Relaxed structures: Sn2SSeTe2

In Sn2SSeTe2, every Sn atom was replaced by Ti, V or Ge. Each began in the structure of Sn2SSeTe2, and the atoms and the lattice relaxed within its symmetry.

Sn2SSeTe2 (P3m1), relaxed in rVV10 (our DFT code):
{"group": "P3m1", "cell": {"a": 4.08, "c": 11.881}, "sites": [["S", "1a", 0, 0, 0.2613], ["Se", "1b", "1/3", "2/3", 0.7631], ["Sn", "1a", 0, 0, 0.6282], ["Sn", "1b", "1/3", "2/3", 0.1398], ["Te", "1c", "2/3", "1/3", 0.473], ["Te", "1c", "2/3", "1/3", 0.9846]]}

Sn2SSeTe2 (P3m1), relaxed in LDA (GPAW):
{"group": "P3m1", "cell": {"a": 3.939, "c": 11.369}, "sites": [["S", "1a", 0, 0, 0.2648], ["Se", "1b", "1/3", "2/3", 0.7653], ["Sn", "1a", 0, 0, 0.628], ["Sn", "1b", "1/3", "2/3", 0.1405], ["Te", "1c", "2/3", "1/3", 0.4693], ["Te", "1c", "2/3", "1/3", 0.9821]]}

Sn2SSeTe2 (P3m1), relaxed in BEEF-vdW (VASP) (doubtful: it relaxed to a cell whose proportions differ from the given one's by over 8%):
{"group": "P3m1", "cell": {"a": 4.003, "c": 13.06}, "sites": [["S", "1a", 0, 0, 0.2462], ["Se", "1b", "1/3", "2/3", 0.7522], ["Sn", "1a", 0, 0, 0.6302], ["Sn", "1b", "1/3", "2/3", 0.137], ["Te", "1c", "2/3", "1/3", 0.4884], ["Te", "1c", "2/3", "1/3", 0.996]]}

Sn2SSeTe2 (P3m1), relaxed in vdW-DF-cx (SIESTA):
{"group": "P3m1", "cell": {"a": 4.031, "c": 11.7}, "sites": [["S", "1a", 0, 0, 0.2653], ["Se", "1b", "1/3", "2/3", 0.7617], ["Sn", "1a", 0, 0, 0.6256], ["Sn", "1b", "1/3", "2/3", 0.1418], ["Te", "1c", "2/3", "1/3", 0.4691], ["Te", "1c", "2/3", "1/3", 0.9865]]}

Ti2SSeTe2 (P3m1), relaxed in rVV10 (our DFT code):
{"group": "P3m1", "cell": {"a": 3.653, "c": 12.868}, "sites": [["S", "1a", 0, 0, 0.2388], ["Se", "1b", "1/3", "2/3", 0.7463], ["Te", "1c", "2/3", "1/3", 0.4882], ["Te", "1c", "2/3", "1/3", 0.9976], ["Ti", "1a", 0, 0, 0.6339], ["Ti", "1b", "1/3", "2/3", 0.1452]]}

Ti2SSeTe2 (P3m1), relaxed in LDA (GPAW):
{"group": "P3m1", "cell": {"a": 3.501, "c": 12.392}, "sites": [["S", "1a", 0, 0, 0.2437], ["Se", "1b", "1/3", "2/3", 0.7508], ["Te", "1c", "2/3", "1/3", 0.4846], ["Te", "1c", "2/3", "1/3", 0.993], ["Ti", "1a", 0, 0, 0.6339], ["Ti", "1b", "1/3", "2/3", 0.144]]}

Ti2SSeTe2 (P3m1), relaxed in BEEF-vdW (VASP):
{"group": "P3m1", "cell": {"a": 3.643, "c": 13.55}, "sites": [["S", "1a", 0, 0, 0.2294], ["Se", "1b", "1/3", "2/3", 0.7425], ["Te", "1c", "2/3", "1/3", 0.0017], ["Te", "1c", "2/3", "1/3", 0.4987], ["Ti", "1a", 0, 0, 0.6364], ["Ti", "1b", "1/3", "2/3", 0.1413]]}

V2SSeTe2 (P3m1), spin-polarized, relaxed in rVV10 (our DFT code):
{"group": "P3m1", "cell": {"a": 3.539, "c": 12.79}, "sites": [["S", "1a", 0, 0, 0.24], ["Se", "1b", "1/3", "2/3", 0.7452], ["Te", "1c", "2/3", "1/3", 0.4875], ["Te", "1c", "2/3", "1/3", 0.9987], ["V", "1a", 0, 0, 0.6318], ["V", "1b", "1/3", "2/3", 0.1468]]}

V2SSeTe2 (P3m1), spin-polarized, relaxed in LDA (GPAW) (doubtful):
{"group": "P3m1", "cell": {"a": 3.347, "c": 12.31}, "sites": [["S", "1a", 0, 0, 0.2464], ["Se", "1b", "1/3", "2/3", 0.7499], ["Te", "1c", "2/3", "1/3", 0.4837], ["Te", "1c", "2/3", "1/3", 0.9945], ["V", "1a", 0, 0, 0.6309], ["V", "1b", "1/3", "2/3", 0.1446]]}

V2SSeTe2 (P3m1), spin-polarized, relaxed in BEEF-vdW (VASP):
{"group": "P3m1", "cell": {"a": 3.529, "c": 13.266}, "sites": [["S", "1a", 0, 0, 0.2347], ["Se", "1b", "1/3", "2/3", 0.7408], ["Te", "1c", "2/3", "1/3", 0.0034], ["Te", "1c", "2/3", "1/3", 0.4934], ["V", "1a", 0, 0, 0.632], ["V", "1b", "1/3", "2/3", 0.1456]]}

V2SSeTe2 (P3m1), spin-polarized, relaxed in r2SCAN+rVV10 (our DFT code):
{"group": "P3m1", "cell": {"a": 3.507, "c": 12.813}, "sites": [["S", "1a", 0, 0, 0.2394], ["Se", "1b", "1/3", "2/3", 0.7433], ["Te", "1c", "2/3", "1/3", 0.4892], ["Te", "1c", "2/3", "1/3", 0.9991], ["V", "1a", 0, 0, 0.6323], ["V", "1b", "1/3", "2/3", 0.1468]]}

Ge2SSeTe2 (P3m1), relaxed in LDA (GPAW):
{"group": "P3m1", "cell": {"a": 3.516, "c": 12.748}, "sites": [["Ge", "1a", 0, 0, 0.6376], ["Ge", "1b", "1/3", "2/3", 0.1468], ["S", "1a", 0, 0, 0.2513], ["Se", "1b", "1/3", "2/3", 0.7544], ["Te", "1c", "2/3", "1/3", 0.4772], ["Te", "1c", "2/3", "1/3", 0.9827]]}

Ge2SSeTe2 (P3m1), relaxed in BEEF-vdW (VASP):
{"group": "P3m1", "cell": {"a": 3.598, "c": 14.391}, "sites": [["Ge", "1a", 0, 0, 0.643], ["Ge", "1b", "1/3", "2/3", 0.1508], ["S", "1a", 0, 0, 0.2425], ["Se", "1b", "1/3", "2/3", 0.7462], ["Te", "1c", "2/3", "1/3", 0.484], ["Te", "1c", "2/3", "1/3", 0.9835]]}

Ge2SSeTe2 (P3m1), relaxed in vdW-DF-cx (SIESTA):
{"group": "P3m1", "cell": {"a": 3.602, "c": 13.179}, "sites": [["Ge", "1a", 0, 0, 0.638], ["Ge", "1b", "1/3", "2/3", 0.1508], ["S", "1a", 0, 0, 0.2543], ["Se", "1b", "1/3", "2/3", 0.754], ["Te", "1c", "2/3", "1/3", 0.4734], ["Te", "1c", "2/3", "1/3", 0.9796]]}

Ge2SSeTe2 (P3m1), held on the lattice of Sn2SSeTe2, relaxed in rVV10 (our DFT code):
{"group": "P3m1", "cell": {"a": 4.081, "c": 11.867}, "sites": [["Ge", "1a", 0, 0, 0.6329], ["Ge", "1b", "1/3", "2/3", 0.1531], ["S", "1a", 0, 0, 0.2489], ["Se", "1b", "1/3", "2/3", 0.7789], ["Te", "1c", "2/3", "1/3", 0.4979], ["Te", "1c", "2/3", "1/3", 0.9382]]}

Ge2SSeTe2 (P3m1), held on the lattice of Sn2SSeTe2, relaxed in LDA (GPAW):
{"group": "P3m1", "cell": {"a": 3.94, "c": 11.367}, "sites": [["Ge", "1a", 0, 0, 0.6466], ["Ge", "1b", "1/3", "2/3", 0.1253], ["S", "1a", 0, 0, 0.2325], ["Se", "1b", "1/3", "2/3", 0.7793], ["Te", "1c", "2/3", "1/3", 0.5059], ["Te", "1c", "2/3", "1/3", 0.9604]]}

Ge2SSeTe2 (P3m1), held on the lattice of Sn2SSeTe2, relaxed in BEEF-vdW (VASP) (doubtful: it relaxed to a cell whose proportions differ from the given one's by over 8%):
{"group": "P3m1", "cell": {"a": 4.003, "c": 13.058}, "sites": [["Ge", "1a", 0, 0, 0.6439], ["Ge", "1b", "1/3", "2/3", 0.1454], ["S", "1a", 0, 0, 0.2326], ["Se", "1b", "1/3", "2/3", 0.7818], ["Te", "1c", "2/3", "1/3", 0.5219], ["Te", "1c", "2/3", "1/3", 0.9244]]}
